Relaxed structures: HfVN2

Films of HfVN2 with (11-20) faces were cut to different thicknesses. Each has the bulk's composition, and bare surfaces. The in-plane lattice was held at the bulk's, and all atoms relaxed.

The (11-20) surface of HfVN2 (P-6m2), 3.6 Å film, spin-polarized, relaxed in PBEsol:
8
Lattice="4.2848 0 0 0 6.1733 0 0 0 14.7803" pbc="T T F"
N 0.246 5.182 6.236
Hf 2.389 5.249 6.332
N 2.389 1.011 6.815
V 0.246 0.905 6.991
V 0.246 3.992 7.79
N 2.389 4.097 7.965
Hf 2.389 2.163 8.449
N 0.246 2.095 8.544

The (11-20) surface of HfVN2 (P-6m2), 5.3 Å film, relaxed in PBEsol:
12
Lattice="4.2848 0 0 0 6.1733 0 0 0 16.5606" pbc="T T F"
N 0.246 5.021 6.348
Hf 2.389 5.16 6.431
N 2.389 0.938 6.699
V 0.246 0.728 7.139
Hf 2.389 2.212 8.28
N 0.246 2.434 8.28
N 2.389 4.345 8.28
V 0.246 4.357 8.28
V 0.246 0.728 9.422
N 2.389 0.938 9.862
Hf 2.389 5.16 10.13
N 0.246 5.021 10.212

The (11-20) surface of HfVN2 (P-6m2), 7.1 Å film, relaxed in PBEsol:
16
Lattice="4.2848 0 0 0 6.1733 0 0 0 18.3409" pbc="T T F"
N 0.246 5.078 6.369
Hf 2.389 5.141 6.42
N 2.389 0.943 6.65
V 0.246 0.809 6.886
N 2.389 4.234 8.218
N 0.246 2.129 8.329
Hf 2.389 2.145 8.315
V 0.246 4.216 8.272
N 0.246 5.215 10.012
Hf 2.389 5.231 10.026
V 0.246 1.129 10.069
N 2.389 1.147 10.123
V 0.246 3.895 11.455
N 2.389 4.029 11.691
Hf 2.389 2.055 11.921
N 0.246 1.992 11.972

The (11-20) surface of HfVN2 (P-6m2), 8.9 Å film, spin-polarized, relaxed in PBEsol:
20
Lattice="4.2848 0 0 0 6.1733 0 0 0 20.1212" pbc="T T F"
N 0.246 5.004 6.422
Hf 2.389 5.079 6.4
N 2.389 0.866 6.686
V 0.246 0.767 6.918
N 2.389 4.271 8.223
N 0.246 2.178 8.282
Hf 2.389 2.157 8.288
V 0.246 4.2 8.338
V 0.246 1.101 10.061
N 2.389 1.12 10.061
N 0.246 5.233 10.061
Hf 2.389 5.234 10.061
N 0.246 2.178 11.84
Hf 2.389 2.157 11.833
V 0.246 4.2 11.783
N 2.389 4.271 11.898
V 0.246 0.767 13.203
N 2.389 0.866 13.435
N 0.246 5.004 13.699
Hf 2.389 5.079 13.721
